Computed properties of Cs2KRbAu2P2 (Pm)

This crystal was derived from CsRbAuP (P21/m) by replacing 50% of the Rb by K in an ordered pattern.

How was it computed?
Our DFT code relaxed the cell in r2SCAN, with our DFT code's soft PAW datasets, plane waves to 500 eV, Gaussian smearing of 0.02 eV. That geometry also served for the hybrid HSE06 (our DFT code). A copy was also relaxed with PBEsol (our DFT code).

Computing times, on virtual CPUs of a shared AMD EPYC server
Method | k-points | One run
r2SCAN (our DFT code) | 4×4×4 | 92 s on 1 CPU
PBEsol (our DFT code) | 4×4×4 | 58 s on 1 CPU
r2SCAN+D3(BJ)-ATM (our DFT code) | 4×4×4 | 49 s on 1 CPU
DSH (VASP) | 2×2×2 | not given
HSE06 (our DFT code) | 2×2×2 | 41 s on 1 CPU
RPA@r2SCAN (VASP) | n/a | not given
One run is the wall time to compute the 8-atom cell from scratch, at fixed geometry with those k-points, plus any analysis of its bands, orbitals and charges, which differs between methods. One run of DSH (VASP) leaves out the run for its permittivity. The RPA's time for a cell covers about twenty starts of its program, on the primitive cell and several k-meshes, which count as one run.

The formation energy's elemental references include orthorhombic P.

What does the calculation predict?
Property | Method and value
Band gap (eV) | r2SCAN gives 1.01, HSE06 gives 1.41, PBEsol gives 0.72
Formation energy (eV/atom) | r2SCAN gives −0.576, PBEsol gives −0.457
Volume per atom (Å³) | r2SCAN gives 32.60, PBEsol gives 31.16
Bulk modulus (GPa) | PBEsol gives 21

In r2SCAN the gap is indirect. The hybrid DSH in the program VASP disagrees on the band gap, giving 1.92 eV. The machine-learned potential MACE-MPA-0 has no result, as it relaxes the crystal to another structure.

What is known of its stability?
At 0 K, r2SCAN finds no imaginary vibration at the zone centre. The RPA's numerical error is about 5 meV per atom in a crystal with a clear gap and 15 in one without, or at times three times that, so it doesn't resolve smaller differences. In RPA@r2SCAN (VASP), at the r2SCAN geometry, this crystal's formation energy from the elements is −0.523 eV/atom, and its energy of mixing from CsRbAuP and CsKAuP in the P21/m structure is −2.1 meV/atom.

Where are the atoms?
The crystal is monoclinic (Pm). Its primitive cell in JSON:
{"lattice_angstrom": [[6.7339, 0.0, 0.0628], [0.0, 6.5022, 0.0], [-2.1386, 0.0, 5.9367]], "species": ["P", "P", "K", "Rb", "Cs", "Cs", "Au", "Au"], "fractional": [[0.7461, 0.75, 0.8018], [0.2554, 0.25, 0.2065], [0.4908, 0.75, 0.1933], [0.5019, 0.25, 0.8039], [0.1706, 0.75, 0.546], [0.8283, 0.25, 0.4503], [0.0034, 0.4999, 0.9991], [0.0034, 0.0001, 0.9991]]}